Relaxed structures: Au3In4

One point defect at a time was put into Au3In4: In vacancy; Au-on-In antisite; In-on-Au antisite. The perfect cell has 28 atoms. Its lattice was held, and the atoms relaxed.

Au3In4 (I-43d), relaxed in r2SCAN+SOC:
{"group": "I-43d", "cell": {"a": 8.45}, "sites": [["Au", "12b", 0, 0.25, 0.875], ["In", "16c", 0.0775, 0.4225, 0.5775]]}

A neutral In vacancy in Au3In4 (I-43d), 28-atom cell, relaxed in r2SCAN:
{"group": "R3", "cell": {"a": 11.991, "c": 14.686}, "sites": [["Au", "9b", 0.0404, 0.834, 0.2115], ["Au", "9b", 0.0424, 0.2171, 0.9644], ["Au", "9b", 0.0444, 0.2099, 0.4641], ["Au", "9b", 0.0542, 0.8297, 0.6943], ["In", "3a", 0, 0, 0.0707], ["In", "3a", 0, 0, 0.3318], ["In", "3a", 0, 0, 0.5838], ["In", "9b", 0.1134, 0.7293, 0.0623], ["In", "9b", 0.1159, 0.3842, 0.8109], ["In", "9b", 0.123, 0.384, 0.3116], ["In", "9b", 0.1436, 0.7171, 0.5429]]}

A neutral In vacancy in Au3In4 (I-43d), 28-atom cell, relaxed in PBEsol:
{"group": "R3", "cell": {"a": 11.893, "c": 14.566}, "sites": [["Au", "9b", 0.0116, 0.2088, 0.9595], ["Au", "9b", 0.0294, 0.8372, 0.2154], ["Au", "9b", 0.0614, 0.2207, 0.4797], ["Au", "9b", 0.0795, 0.83, 0.6759], ["In", "3a", 0, 0, 0.0624], ["In", "3a", 0, 0, 0.3521], ["In", "3a", 0, 0, 0.5911], ["In", "9b", 0.1079, 0.3909, 0.8137], ["In", "9b", 0.1217, 0.7499, 0.0624], ["In", "9b", 0.133, 0.6813, 0.5281], ["In", "9b", 0.1406, 0.3767, 0.3209]]}

A neutral In vacancy in Au3In4 (I-43d), 28-atom cell, relaxed in r2SCAN+SOC:
{"group": "R3", "cell": {"a": 11.95, "c": 14.636}, "sites": [["Au", "9b", 0.0398, 0.8334, 0.2118], ["Au", "9b", 0.0408, 0.2174, 0.9644], ["Au", "9b", 0.0456, 0.2103, 0.4646], ["Au", "9b", 0.0553, 0.8286, 0.6933], ["In", "3a", 0, 0, 0.0695], ["In", "3a", 0, 0, 0.3318], ["In", "3a", 0, 0, 0.5847], ["In", "9b", 0.1142, 0.7303, 0.0624], ["In", "9b", 0.1155, 0.3849, 0.8113], ["In", "9b", 0.1238, 0.3841, 0.3122], ["In", "9b", 0.1436, 0.7148, 0.5421]]}

A neutral Au-on-In antisite in Au3In4 (I-43d), 28-atom cell, relaxed in r2SCAN:
{"group": "R3", "cell": {"a": 11.991, "c": 14.686}, "sites": [["Au", "3a", 0, 0, 0.8334], ["Au", "9b", 0.0372, 0.8305, 0.2086], ["Au", "9b", 0.0402, 0.2068, 0.4598], ["Au", "9b", 0.0447, 0.839, 0.7068], ["Au", "9b", 0.0472, 0.2137, 0.959], ["In", "3a", 0, 0, 0.0741], ["In", "3a", 0, 0, 0.3272], ["In", "3a", 0, 0, 0.5788], ["In", "9b", 0.1105, 0.7265, 0.0594], ["In", "9b", 0.1136, 0.3847, 0.8053], ["In", "9b", 0.1168, 0.3813, 0.3072], ["In", "9b", 0.1264, 0.7321, 0.5561]]}

A neutral Au-on-In antisite in Au3In4 (I-43d), 28-atom cell, relaxed in PBEsol:
{"group": "R3", "cell": {"a": 11.893, "c": 14.566}, "sites": [["Au", "3a", 0, 0, 0.8359], ["Au", "9b", 0.0372, 0.8304, 0.2077], ["Au", "9b", 0.0395, 0.2058, 0.4598], ["Au", "9b", 0.0437, 0.8404, 0.7089], ["Au", "9b", 0.0475, 0.214, 0.9578], ["In", "3a", 0, 0, 0.0731], ["In", "3a", 0, 0, 0.3266], ["In", "3a", 0, 0, 0.5792], ["In", "9b", 0.1101, 0.7257, 0.0587], ["In", "9b", 0.1135, 0.3856, 0.8045], ["In", "9b", 0.1164, 0.381, 0.3072], ["In", "9b", 0.1249, 0.7332, 0.5571]]}

A neutral Au-on-In antisite in Au3In4 (I-43d), 28-atom cell, relaxed in r2SCAN+SOC:
{"group": "R3", "cell": {"a": 11.95, "c": 14.636}, "sites": [["Au", "3a", 0, 0, 0.8345], ["Au", "9b", 0.0373, 0.8307, 0.2083], ["Au", "9b", 0.0404, 0.2067, 0.4598], ["Au", "9b", 0.0442, 0.8397, 0.7075], ["Au", "9b", 0.047, 0.2132, 0.9586], ["In", "3a", 0, 0, 0.0742], ["In", "3a", 0, 0, 0.327], ["In", "3a", 0, 0, 0.5787], ["In", "9b", 0.1108, 0.7268, 0.0591], ["In", "9b", 0.1136, 0.3846, 0.805], ["In", "9b", 0.1166, 0.3811, 0.3071], ["In", "9b", 0.1255, 0.7324, 0.5565]]}

A neutral In-on-Au antisite in Au3In4 (I-43d), 28-atom cell, relaxed in r2SCAN:
{"group": "P-4", "cell": {"a": 8.479, "c": 8.479}, "sites": [["Au", "1d", 0.5, 0.5, 0.5], ["Au", "2g", 0, 0.5, 0.2595], ["Au", "4h", 0.125, 0.7534, 0.6434], ["Au", "4h", 0.2483, 0.3707, 0.8718], ["In", "1a", 0, 0, 0], ["In", "4h", 0.0834, 0.8209, 0.3199], ["In", "4h", 0.0842, 0.6585, 0.9638], ["In", "4h", 0.1745, 0.4313, 0.5477], ["In", "4h", 0.3284, 0.4231, 0.2007]]}

A neutral In-on-Au antisite in Au3In4 (I-43d), 28-atom cell, relaxed in PBEsol:
{"group": "P-4", "cell": {"a": 8.41, "c": 8.41}, "sites": [["Au", "1d", 0.5, 0.5, 0.5], ["Au", "2g", 0, 0.5, 0.2586], ["Au", "4h", 0.1248, 0.7526, 0.6452], ["Au", "4h", 0.2466, 0.3688, 0.8702], ["In", "1a", 0, 0, 0], ["In", "4h", 0.0827, 0.8211, 0.3214], ["In", "4h", 0.0842, 0.6584, 0.9646], ["In", "4h", 0.1746, 0.431, 0.5462], ["In", "4h", 0.3292, 0.423, 0.1989]]}

A neutral In-on-Au antisite in Au3In4 (I-43d), 28-atom cell, relaxed in r2SCAN+SOC:
{"group": "P-4", "cell": {"a": 8.45, "c": 8.45}, "sites": [["Au", "1d", 0.5, 0.5, 0.5], ["Au", "2g", 0, 0.5, 0.2596], ["Au", "4h", 0.1244, 0.7538, 0.6447], ["Au", "4h", 0.248, 0.3698, 0.8712], ["In", "1a", 0, 0, 0], ["In", "4h", 0.0834, 0.8205, 0.3212], ["In", "4h", 0.0843, 0.6581, 0.9641], ["In", "4h", 0.1748, 0.4322, 0.5477], ["In", "4h", 0.3285, 0.4229, 0.2002]]}
